Relaxed structures: MgZn2O3

Biaxial strain was applied to MgZn2O3 in the (0001) plane. Positive strain is tensile. Indices refer to the conventional cell of the ordered crystal (P3m1). On the cubic axes of the simpler crystal in which Mg and Zn aren't told apart, (0001) is of the type {111}. The atoms and the rest of the lattice relaxed, so that the only stress is the imposed one.

MgZn2O3 (P3m1), relaxed in BEEF-vdW (VASP):
{"group": "P3m1", "cell": {"a": 3.284, "c": 8.015}, "sites": [["Mg", "1a", 0, 0, 0.9974], ["O", "1a", 0, 0, 0.2464], ["O", "1b", "1/3", "2/3", 0.5839], ["O", "1c", "2/3", "1/3", 0.9205], ["Zn", "1b", "1/3", "2/3", 0.3329], ["Zn", "1c", "2/3", "1/3", 0.6689]]}

MgZn2O3 (P3m1), relaxed in LDA (GPAW):
{"group": "P3m1", "cell": {"a": 3.181, "c": 7.742}, "sites": [["Mg", "1a", 0, 0, 0.9974], ["O", "1a", 0, 0, 0.2501], ["O", "1b", "1/3", "2/3", 0.5841], ["O", "1c", "2/3", "1/3", 0.9174], ["Zn", "1b", "1/3", "2/3", 0.3339], ["Zn", "1c", "2/3", "1/3", 0.6672]]}

MgZn2O3 (P3m1), relaxed in optB88-vdW (SIESTA):
{"group": "P3m1", "cell": {"a": 3.263, "c": 7.955}, "sites": [["Mg", "1a", 0, 0, 0.9972], ["O", "1a", 0, 0, 0.2483], ["O", "1b", "1/3", "2/3", 0.5842], ["O", "1c", "2/3", "1/3", 0.9188], ["Zn", "1b", "1/3", "2/3", 0.3339], ["Zn", "1c", "2/3", "1/3", 0.6677]]}

MgZn2O3 (P3m1), +1% biaxial strain in the (0001) plane, relaxed in r2SCAN (VASP):
{"group": "P3m1", "cell": {"a": 3.26, "c": 7.812}, "sites": [["Mg", "1a", 0, 0, 0.9963], ["O", "1a", 0, 0, 0.2489], ["O", "1b", "1/3", "2/3", 0.5853], ["O", "1c", "2/3", "1/3", 0.9204], ["Zn", "1b", "1/3", "2/3", 0.3321], ["Zn", "1c", "2/3", "1/3", 0.6669]]}

MgZn2O3 (P3m1), +1% biaxial strain in the (0001) plane, relaxed in PBEsol (VASP):
{"group": "P3m1", "cell": {"a": 3.263, "c": 7.805}, "sites": [["Mg", "1a", 0, 0, 0.996], ["O", "1a", 0, 0, 0.2498], ["O", "1b", "1/3", "2/3", 0.5855], ["O", "1c", "2/3", "1/3", 0.92], ["Zn", "1b", "1/3", "2/3", 0.3321], ["Zn", "1c", "2/3", "1/3", 0.6666]]}

MgZn2O3 (P3m1), +1% biaxial strain in the (0001) plane, relaxed in BEEF-vdW (VASP):
{"group": "P3m1", "cell": {"a": 3.317, "c": 7.962}, "sites": [["Mg", "1a", 0, 0, 0.9965], ["O", "1a", 0, 0, 0.2476], ["O", "1b", "1/3", "2/3", 0.585], ["O", "1c", "2/3", "1/3", 0.9213], ["Zn", "1b", "1/3", "2/3", 0.3319], ["Zn", "1c", "2/3", "1/3", 0.6677]]}

MgZn2O3 (P3m1), +1% biaxial strain in the (0001) plane, relaxed in LDA (GPAW):
{"group": "P3m1", "cell": {"a": 3.213, "c": 7.679}, "sites": [["Mg", "1a", 0, 0, 0.9962], ["O", "1a", 0, 0, 0.2516], ["O", "1b", "1/3", "2/3", 0.5855], ["O", "1c", "2/3", "1/3", 0.9185], ["Zn", "1b", "1/3", "2/3", 0.3325], ["Zn", "1c", "2/3", "1/3", 0.6657]]}

MgZn2O3 (P3m1), +1% biaxial strain in the (0001) plane, relaxed in optB88-vdW (SIESTA):
{"group": "P3m1", "cell": {"a": 3.296, "c": 7.895}, "sites": [["Mg", "1a", 0, 0, 0.9962], ["O", "1a", 0, 0, 0.2497], ["O", "1b", "1/3", "2/3", 0.5854], ["O", "1c", "2/3", "1/3", 0.9198], ["Zn", "1b", "1/3", "2/3", 0.3327], ["Zn", "1c", "2/3", "1/3", 0.6663]]}

MgZn2O3 (P3m1), +2% biaxial strain in the (0001) plane, relaxed in r2SCAN (VASP):
{"group": "P3m1", "cell": {"a": 3.292, "c": 7.759}, "sites": [["Mg", "1a", 0, 0, 0.9955], ["O", "1a", 0, 0, 0.2503], ["O", "1b", "1/3", "2/3", 0.5865], ["O", "1c", "2/3", "1/3", 0.9212], ["Zn", "1b", "1/3", "2/3", 0.3311], ["Zn", "1c", "2/3", "1/3", 0.6654]]}

MgZn2O3 (P3m1), +2% biaxial strain in the (0001) plane, relaxed in PBEsol (VASP):
{"group": "P3m1", "cell": {"a": 3.295, "c": 7.743}, "sites": [["Mg", "1a", 0, 0, 0.9949], ["O", "1a", 0, 0, 0.2513], ["O", "1b", "1/3", "2/3", 0.5868], ["O", "1c", "2/3", "1/3", 0.921], ["Zn", "1b", "1/3", "2/3", 0.3309], ["Zn", "1c", "2/3", "1/3", 0.6651]]}

MgZn2O3 (P3m1), +2% biaxial strain in the (0001) plane, relaxed in BEEF-vdW (VASP):
{"group": "P3m1", "cell": {"a": 3.35, "c": 7.909}, "sites": [["Mg", "1a", 0, 0, 0.9956], ["O", "1a", 0, 0, 0.2488], ["O", "1b", "1/3", "2/3", 0.5861], ["O", "1c", "2/3", "1/3", 0.9221], ["Zn", "1b", "1/3", "2/3", 0.3309], ["Zn", "1c", "2/3", "1/3", 0.6665]]}

MgZn2O3 (P3m1), +2% biaxial strain in the (0001) plane, relaxed in LDA (GPAW):
{"group": "P3m1", "cell": {"a": 3.245, "c": 7.618}, "sites": [["Mg", "1a", 0, 0, 0.9951], ["O", "1a", 0, 0, 0.253], ["O", "1b", "1/3", "2/3", 0.5868], ["O", "1c", "2/3", "1/3", 0.9196], ["Zn", "1b", "1/3", "2/3", 0.3313], ["Zn", "1c", "2/3", "1/3", 0.6642]]}

MgZn2O3 (P3m1), +2% biaxial strain in the (0001) plane, relaxed in optB88-vdW (SIESTA):
{"group": "P3m1", "cell": {"a": 3.328, "c": 7.841}, "sites": [["Mg", "1a", 0, 0, 0.9952], ["O", "1a", 0, 0, 0.2509], ["O", "1b", "1/3", "2/3", 0.5866], ["O", "1c", "2/3", "1/3", 0.9207], ["Zn", "1b", "1/3", "2/3", 0.3315], ["Zn", "1c", "2/3", "1/3", 0.665]]}

MgZn2O3 (P3m1), +3% biaxial strain in the (0001) plane, relaxed in r2SCAN (VASP):
{"group": "P3m1", "cell": {"a": 3.324, "c": 7.696}, "sites": [["Mg", "1a", 0, 0, 0.9945], ["O", "1a", 0, 0, 0.2518], ["O", "1b", "1/3", "2/3", 0.5878], ["O", "1c", "2/3", "1/3", 0.9222], ["Zn", "1b", "1/3", "2/3", 0.3298], ["Zn", "1c", "2/3", "1/3", 0.6639]]}

MgZn2O3 (P3m1), +3% biaxial strain in the (0001) plane, relaxed in PBEsol (VASP):
{"group": "P3m1", "cell": {"a": 3.328, "c": 7.685}, "sites": [["Mg", "1a", 0, 0, 0.9939], ["O", "1a", 0, 0, 0.2526], ["O", "1b", "1/3", "2/3", 0.588], ["O", "1c", "2/3", "1/3", 0.9219], ["Zn", "1b", "1/3", "2/3", 0.3298], ["Zn", "1c", "2/3", "1/3", 0.6638]]}

MgZn2O3 (P3m1), +3% biaxial strain in the (0001) plane, relaxed in BEEF-vdW (VASP):
{"group": "P3m1", "cell": {"a": 3.383, "c": 7.858}, "sites": [["Mg", "1a", 0, 0, 0.9948], ["O", "1a", 0, 0, 0.2499], ["O", "1b", "1/3", "2/3", 0.5871], ["O", "1c", "2/3", "1/3", 0.9228], ["Zn", "1b", "1/3", "2/3", 0.3299], ["Zn", "1c", "2/3", "1/3", 0.6654]]}

MgZn2O3 (P3m1), +3% biaxial strain in the (0001) plane, relaxed in LDA (GPAW):
{"group": "P3m1", "cell": {"a": 3.276, "c": 7.559}, "sites": [["Mg", "1a", 0, 0, 0.994], ["O", "1a", 0, 0, 0.2544], ["O", "1b", "1/3", "2/3", 0.588], ["O", "1c", "2/3", "1/3", 0.9206], ["Zn", "1b", "1/3", "2/3", 0.3301], ["Zn", "1c", "2/3", "1/3", 0.6629]]}

MgZn2O3 (P3m1), +3% biaxial strain in the (0001) plane, relaxed in optB88-vdW (SIESTA):
{"group": "P3m1", "cell": {"a": 3.361, "c": 7.785}, "sites": [["Mg", "1a", 0, 0, 0.9943], ["O", "1a", 0, 0, 0.2522], ["O", "1b", "1/3", "2/3", 0.5877], ["O", "1c", "2/3", "1/3", 0.9216], ["Zn", "1b", "1/3", "2/3", 0.3304], ["Zn", "1c", "2/3", "1/3", 0.6639]]}

MgZn2O3 (P3m1), +3% biaxial strain in the (0001) plane, other dimensions held, relaxed in r2SCAN (VASP):
{"group": "P3m1", "cell": {"a": 3.324, "c": 7.875}, "sites": [["Mg", "1a", 0, 0, 0.9957], ["O", "1a", 0, 0, 0.2497], ["O", "1b", "1/3", "2/3", 0.586], ["O", "1c", "2/3", "1/3", 0.9204], ["Zn", "1b", "1/3", "2/3", 0.3319], ["Zn", "1c", "2/3", "1/3", 0.6662]]}

MgZn2O3 (P3m1), +3% biaxial strain in the (0001) plane, other dimensions held, relaxed in PBEsol (VASP):
{"group": "P3m1", "cell": {"a": 3.328, "c": 7.867}, "sites": [["Mg", "1a", 0, 0, 0.9954], ["O", "1a", 0, 0, 0.2508], ["O", "1b", "1/3", "2/3", 0.5862], ["O", "1c", "2/3", "1/3", 0.9199], ["Zn", "1b", "1/3", "2/3", 0.332], ["Zn", "1c", "2/3", "1/3", 0.6658]]}

MgZn2O3 (P3m1), +3% biaxial strain in the (0001) plane, other dimensions held, relaxed in BEEF-vdW (VASP):
{"group": "P3m1", "cell": {"a": 3.383, "c": 8.015}, "sites": [["Mg", "1a", 0, 0, 0.996], ["O", "1a", 0, 0, 0.2484], ["O", "1b", "1/3", "2/3", 0.5857], ["O", "1c", "2/3", "1/3", 0.9214], ["Zn", "1b", "1/3", "2/3", 0.3316], ["Zn", "1c", "2/3", "1/3", 0.6669]]}

MgZn2O3 (P3m1), +3% biaxial strain in the (0001) plane, other dimensions held, relaxed in LDA (GPAW):
{"group": "P3m1", "cell": {"a": 3.276, "c": 7.742}, "sites": [["Mg", "1a", 0, 0, 0.9955], ["O", "1a", 0, 0, 0.2526], ["O", "1b", "1/3", "2/3", 0.5861], ["O", "1c", "2/3", "1/3", 0.9184], ["Zn", "1b", "1/3", "2/3", 0.3324], ["Zn", "1c", "2/3", "1/3", 0.6649]]}

MgZn2O3 (P3m1), +3% biaxial strain in the (0001) plane, other dimensions held, relaxed in optB88-vdW (SIESTA):
{"group": "P3m1", "cell": {"a": 3.361, "c": 7.955}, "sites": [["Mg", "1a", 0, 0, 0.9953], ["O", "1a", 0, 0, 0.2506], ["O", "1b", "1/3", "2/3", 0.5862], ["O", "1c", "2/3", "1/3", 0.92], ["Zn", "1b", "1/3", "2/3", 0.3321], ["Zn", "1c", "2/3", "1/3", 0.6658]]}
